Relaxed structures: Pt2BiSb

One point defect at a time was put into Pt2BiSb: Bi-on-Sb antisite; Pt interstitial; O interstitial. The perfect cell has 32 atoms. Its lattice was held, and the atoms relaxed.

A neutral Bi-on-Sb antisite in Pt2BiSb (P-6m2), 32-atom cell, relaxed in r2SCAN:
{"group": "P-6m2", "cell": {"a": 8.568, "c": 11.072}, "sites": [["Bi", "1a", 0, 0, 0], ["Bi", "2h", "1/3", "2/3", 0.2578], ["Bi", "6n", 0.3328, 0.1664, 0.2485], ["Pt", "2i", "2/3", "1/3", 0.1218], ["Pt", "2i", "2/3", "1/3", 0.3764], ["Pt", "6n", 0.1653, 0.3307, 0.3782], ["Pt", "6n", 0.1724, 0.3448, 0.1238], ["Sb", "1b", 0, 0, 0.5], ["Sb", "3j", 0.0019, 0.501, 0], ["Sb", "3k", 0.5016, 0.0032, 0.5]]}

A neutral Bi-on-Sb antisite in Pt2BiSb (P-6m2), 32-atom cell, relaxed in PBEsol:
{"group": "P-6m2", "cell": {"a": 8.537, "c": 10.97}, "sites": [["Bi", "1a", 0, 0, 0], ["Bi", "2h", "1/3", "2/3", 0.2575], ["Bi", "6n", 0.3328, 0.1664, 0.2486], ["Pt", "2i", "2/3", "1/3", 0.122], ["Pt", "2i", "2/3", "1/3", 0.3764], ["Pt", "6n", 0.1654, 0.3309, 0.378], ["Pt", "6n", 0.1722, 0.3444, 0.1238], ["Sb", "1b", 0, 0, 0.5], ["Sb", "3j", 0.0013, 0.5006, 0], ["Sb", "3k", 0.5014, 0.0028, 0.5]]}

A neutral Pt interstitial in Pt2BiSb (P-6m2), 32-atom cell, relaxed in r2SCAN:
{"group": "P3m1", "cell": {"a": 8.568, "c": 11.072}, "sites": [["Bi", "1a", 0, 0, 0.5098], ["Bi", "1a", 0, 0, 0.9887], ["Bi", "3d", 0.5012, 0.0025, 0.9963], ["Bi", "3d", 0.5012, 0.0025, 0.5023], ["Pt", "1a", 0, 0, 0.2492], ["Pt", "1b", "1/3", "2/3", 0.1207], ["Pt", "1b", "1/3", "2/3", 0.3778], ["Pt", "1b", "1/3", "2/3", 0.6285], ["Pt", "1b", "1/3", "2/3", 0.87], ["Pt", "3d", 0.3336, 0.1668, 0.8713], ["Pt", "3d", 0.3336, 0.1668, 0.6272], ["Pt", "3d", 0.3463, 0.1732, 0.3716], ["Pt", "3d", 0.3464, 0.1732, 0.1269], ["Sb", "1c", "2/3", "1/3", 0.2493], ["Sb", "1c", "2/3", "1/3", 0.7493], ["Sb", "3d", 0.1676, 0.3351, 0.7493], ["Sb", "3d", 0.1763, 0.3526, 0.2493]]}

A neutral Pt interstitial in Pt2BiSb (P-6m2), 32-atom cell, relaxed in PBEsol:
{"group": "P3m1", "cell": {"a": 8.537, "c": 10.97}, "sites": [["Bi", "1a", 0, 0, 0.5105], ["Bi", "1a", 0, 0, 0.988], ["Bi", "3d", 0.5013, 0.0025, 0.502], ["Bi", "3d", 0.5013, 0.0026, 0.9965], ["Pt", "1a", 0, 0, 0.2493], ["Pt", "1b", "1/3", "2/3", 0.1211], ["Pt", "1b", "1/3", "2/3", 0.3775], ["Pt", "1b", "1/3", "2/3", 0.6281], ["Pt", "1b", "1/3", "2/3", 0.8704], ["Pt", "3d", 0.3341, 0.1671, 0.8713], ["Pt", "3d", 0.3341, 0.1671, 0.6272], ["Pt", "3d", 0.344, 0.172, 0.1267], ["Pt", "3d", 0.344, 0.172, 0.3718], ["Sb", "1c", "2/3", "1/3", 0.2493], ["Sb", "1c", "2/3", "1/3", 0.7493], ["Sb", "3d", 0.1678, 0.3355, 0.7493], ["Sb", "3d", 0.1765, 0.353, 0.2493]]}

A neutral O interstitial in Pt2BiSb (P-6m2), 32-atom cell, relaxed in r2SCAN:
{"group": "P3m1", "cell": {"a": 8.568, "c": 11.072}, "sites": [["Bi", "1b", "1/3", "2/3", 0.5006], ["Bi", "1b", "1/3", "2/3", 0.9899], ["Bi", "3d", 0.3315, 0.1658, 0.0018], ["Bi", "3d", 0.3397, 0.1699, 0.5055], ["O", "1a", 0, 0, 0.123], ["Pt", "1c", "2/3", "1/3", 0.1294], ["Pt", "1c", "2/3", "1/3", 0.374], ["Pt", "1c", "2/3", "1/3", 0.6322], ["Pt", "1c", "2/3", "1/3", 0.8768], ["Pt", "3d", 0.1646, 0.3293, 0.8707], ["Pt", "3d", 0.1678, 0.3356, 0.6263], ["Pt", "3d", 0.1682, 0.3363, 0.3703], ["Pt", "3d", 0.1792, 0.3585, 0.1236], ["Sb", "1a", 0, 0, 0.2978], ["Sb", "1a", 0, 0, 0.7492], ["Sb", "3d", 0.0011, 0.5006, 0.2491], ["Sb", "3d", 0.501, 0.0019, 0.7525]]}

A neutral O interstitial in Pt2BiSb (P-6m2), 32-atom cell, relaxed in PBEsol:
{"group": "P3m1", "cell": {"a": 8.537, "c": 10.97}, "sites": [["Bi", "1b", "1/3", "2/3", 0.5005], ["Bi", "1b", "1/3", "2/3", 0.9917], ["Bi", "3d", 0.3316, 0.1658, 0.0018], ["Bi", "3d", 0.3393, 0.1697, 0.5054], ["O", "1a", 0, 0, 0.1184], ["Pt", "1c", "2/3", "1/3", 0.1291], ["Pt", "1c", "2/3", "1/3", 0.3743], ["Pt", "1c", "2/3", "1/3", 0.6317], ["Pt", "1c", "2/3", "1/3", 0.8763], ["Pt", "3d", 0.1653, 0.3306, 0.8709], ["Pt", "3d", 0.1677, 0.3355, 0.6264], ["Pt", "3d", 0.1682, 0.3365, 0.3709], ["Pt", "3d", 0.1774, 0.3548, 0.1241], ["Sb", "1a", 0, 0, 0.2967], ["Sb", "1a", 0, 0, 0.7493], ["Sb", "3d", 0.0006, 0.5003, 0.2492], ["Sb", "3d", 0.5007, 0.0015, 0.7528]]}
